Relaxed structures: YScN2

In YScN2, every Sc atom was replaced by Al or In. Each began in the structure of YScN2, and the atoms and the lattice relaxed within its symmetry.

YAlN2 (P4/mmm), unstable to distortion according to a learned potential, relaxed in PBE (VASP):
{"group": "P4/mmm", "cell": {"a": 3.267, "c": 4.589}, "sites": [["Al", "1a", 0, 0, 0], ["N", "1b", 0, 0, 0.5], ["N", "1c", 0.5, 0.5, 0], ["Y", "1d", 0.5, 0.5, 0.5]]}

YAlN2 (P4/mmm), held on the lattice of YScN2, relaxed in PBE (VASP):
{"group": "P4/mmm", "cell": {"a": 3.349, "c": 4.722}, "sites": [["Al", "1a", 0, 0, 0], ["N", "1b", 0, 0, 0.5], ["N", "1c", 0.5, 0.5, 0], ["Y", "1d", 0.5, 0.5, 0.5]]}
